Monoclinic PbSnSb2O8 from first principles

PbSnSb2O8 was modelled from SrSnP2O8 (C2/m) by replacing P by Sb, then replacing Sr by Pb.

We optimised the atoms and lattice with plane-wave r2SCAN in VASP, keeping the symmetry. We then ran G0W0@r2SCAN (VASP) on the result. For comparison we relaxed it with PBEsol (VASP).

Computing times, on virtual CPUs of a shared Intel Xeon server
Method | k-points | One run
r2SCAN (VASP) | 6×6×4 | not given
r2SCAN (GPAW) | 6×6×4 | 5.9 min on 8 CPUs
PBEsol (VASP) | 6×6×4 | not given
rSCAN (VASP) | 6×6×4 | not given
mTASK (VASP) | 6×6×4 | not given
B3PW91 (VASP) | 3×3×2 | not given
HSE06 (VASP) | 3×3×2 | not given
G0W0@r2SCAN (VASP) | 3×3×2 | not given
QSGW (VASP) | 2×2×2 | not given
One run is the wall time to compute the 12-atom cell from scratch, at fixed geometry with those k-points, plus any analysis of its bands, orbitals and charges, which differs between methods.

The cell's proportions changed by 24% as it relaxed. A machine-learned potential finds that this structure, once disturbed, distorts and gains at least 44 meV per atom. The G0W0@r2SCAN k-mesh misses a band edge, which was reached by a step of 0.12 eV along the r2SCAN bands. Spin-orbit coupling is left out of the properties listed below, though the crystal holds Pb and Sb.

The crystal is monoclinic, C2/m (No. 12), with a = 7.607 Å, b = 6.427 Å, c = 7.045 Å, β = 101.9°. Its sites are O 4i (0.270, 0, 0.534), 4i (0.665, 0, 0.009), 8j (0.028, 0.222, 0.722); Sb 4i (0.548, 0, 0.233); Pb 2a (0, 0, 0); Sn 2c (0, 0, 1/2).

Property | Method and value
Band gap (eV) | r2SCAN gives 1.86, G0W0@r2SCAN gives 3.20, PBEsol gives 0.98
Formation energy (eV/atom) | r2SCAN gives −1.461, PBEsol gives −1.358
Volume per atom (Å³) | r2SCAN gives 14.04, PBEsol gives 13.84
Harmonic-mean electron mass (m_e) | r2SCAN gives 2.203, PBEsol gives 0.827

In r2SCAN the gap is indirect; the valence edge is mainly O p and Pb s; the conduction edge is mainly O p and Sb s. QSGW tends to overestimate gaps. The self-consistent QSGW in the program VASP gives a band gap of 3.72 eV.

At 0 K, the machine-learned potential MACE-MPA-0 finds it unstable, with imaginary vibration in a supercell of 48 atoms (down to 28i cm⁻¹).